Relaxed structures: Mn2RhB2

Shear strain was applied to Mn2RhB2 between [010] and [001]. The strain is the decrease of the right angle between them, in hundredths of a radian. Indices refer to the conventional cell of the ordered crystal (Cmmm). Only the atoms relaxed in the strained cells.

Mn2RhB2 (Cmmm), spin-polarized, relaxed in HSE06:
{"group": "Cmmm", "cell": {"a": 3.021, "b": 10.969, "c": 3.199}, "sites": [["B", "4j", 0, 0.2915, 0.5], ["Mn", "4i", 0, 0.1375, 0], ["Rh", "2c", 0, 0.5, 0.5]]}

Mn2RhB2 (Cmmm), spin-polarized, relaxed in HSE12s (doubtful):
{"group": "Cmmm", "cell": {"a": 3.053, "b": 11.08, "c": 3.296}, "sites": [["B", "4j", 0, 0.2862, 0.5], ["Mn", "4i", 0, 0.1325, 0], ["Rh", "2c", 0, 0.5, 0.5]]}

Mn2RhB2 (Cmmm), +1.5% shear strain between [010] and [001], spin-polarized, relaxed in r2SCAN:
{"group": "C2/m", "cell": {"a": 10.944, "b": 2.976, "c": 3.075, "beta": 90.86}, "sites": [["B", "4i", 0.2059, 0.5, 0.4988], ["Mn", "4i", 0.1445, 0, 0.9992], ["Rh", "2d", 0, 0.5, 0.5]]}

Mn2RhB2 (Cmmm), +1.5% shear strain between [010] and [001], spin-polarized, relaxed in PBEsol:
{"group": "C2/m", "cell": {"a": 10.993, "b": 2.929, "c": 2.889, "beta": 90.86}, "sites": [["B", "4i", 0.2039, 0.5, 0.4985], ["Mn", "4i", 0.153, 0, 0.9974], ["Rh", "2d", 0, 0.5, 0.5]]}

Mn2RhB2 (Cmmm), +1.5% shear strain between [010] and [001], spin-polarized, relaxed in HSE06:
{"group": "C2/m", "cell": {"a": 10.968, "b": 3.02, "c": 3.199, "beta": 90.86}, "sites": [["B", "4i", 0.2084, 0.5, 0.4989], ["Mn", "4i", 0.1375, 0, 0], ["Rh", "2d", 0, 0.5, 0.5]]}

Mn2RhB2 (Cmmm), +1.5% shear strain between [010] and [001], spin-polarized, relaxed in HSE12s (doubtful):
{"group": "C2/m", "cell": {"a": 11.082, "b": 3.054, "c": 3.296, "beta": 90.87}, "sites": [["B", "4i", 0.2138, 0.5, 0.4991], ["Mn", "4i", 0.1325, 0, 0.9998], ["Rh", "2d", 0, 0.5, 0.5]]}

Mn2RhB2 (Cmmm), +3% shear strain between [010] and [001], spin-polarized, relaxed in r2SCAN:
{"group": "C2/m", "cell": {"a": 10.945, "b": 2.976, "c": 3.075, "beta": 91.72}, "sites": [["B", "4i", 0.2059, 0.5, 0.4976], ["Mn", "4i", 0.1445, 0, 0.9983], ["Rh", "2d", 0, 0.5, 0.5]]}

Mn2RhB2 (Cmmm), +3% shear strain between [010] and [001], spin-polarized, relaxed in PBEsol:
{"group": "C2/m", "cell": {"a": 10.994, "b": 2.929, "c": 2.889, "beta": 91.72}, "sites": [["B", "4i", 0.2038, 0.5, 0.4969], ["Mn", "4i", 0.153, 0, 0.9949], ["Rh", "2d", 0, 0.5, 0.5]]}

Mn2RhB2 (Cmmm), +3% shear strain between [010] and [001], spin-polarized, relaxed in HSE06:
{"group": "C2/m", "cell": {"a": 10.969, "b": 3.02, "c": 3.199, "beta": 91.73}, "sites": [["B", "4i", 0.2084, 0.5, 0.4978], ["Mn", "4i", 0.1375, 0, 0], ["Rh", "2d", 0, 0.5, 0.5]]}

Mn2RhB2 (Cmmm), +3% shear strain between [010] and [001], spin-polarized, relaxed in HSE12s (doubtful):
{"group": "C2/m", "cell": {"a": 11.083, "b": 3.054, "c": 3.296, "beta": 91.73}, "sites": [["B", "4i", 0.2137, 0.5, 0.4982], ["Mn", "4i", 0.1325, 0, 0.9996], ["Rh", "2d", 0, 0.5, 0.5]]}

Mn2RhB2 (Cmmm), +4.5% shear strain between [010] and [001], spin-polarized, relaxed in r2SCAN:
{"group": "C2/m", "cell": {"a": 10.947, "b": 2.976, "c": 3.075, "beta": 92.58}, "sites": [["B", "4i", 0.2058, 0.5, 0.4964], ["Mn", "4i", 0.1445, 0, 0.9975], ["Rh", "2d", 0, 0.5, 0.5]]}

Mn2RhB2 (Cmmm), +4.5% shear strain between [010] and [001], spin-polarized, relaxed in PBEsol:
{"group": "C2/m", "cell": {"a": 10.995, "b": 2.929, "c": 2.89, "beta": 92.58}, "sites": [["B", "4i", 0.2038, 0.5, 0.4954], ["Mn", "4i", 0.1531, 0, 0.9922], ["Rh", "2d", 0, 0.5, 0.5]]}

Mn2RhB2 (Cmmm), +4.5% shear strain between [010] and [001], spin-polarized, relaxed in HSE06:
{"group": "C2/m", "cell": {"a": 10.971, "b": 3.02, "c": 3.199, "beta": 92.59}, "sites": [["B", "4i", 0.2083, 0.5, 0.4967], ["Mn", "4i", 0.1375, 0, 0], ["Rh", "2d", 0, 0.5, 0.5]]}

Mn2RhB2 (Cmmm), +4.5% shear strain between [010] and [001], spin-polarized, relaxed in HSE12s (doubtful):
{"group": "C2/m", "cell": {"a": 11.085, "b": 3.054, "c": 3.296, "beta": 92.6}, "sites": [["B", "4i", 0.2137, 0.5, 0.4973], ["Mn", "4i", 0.1325, 0, 0.9993], ["Rh", "2d", 0, 0.5, 0.5]]}
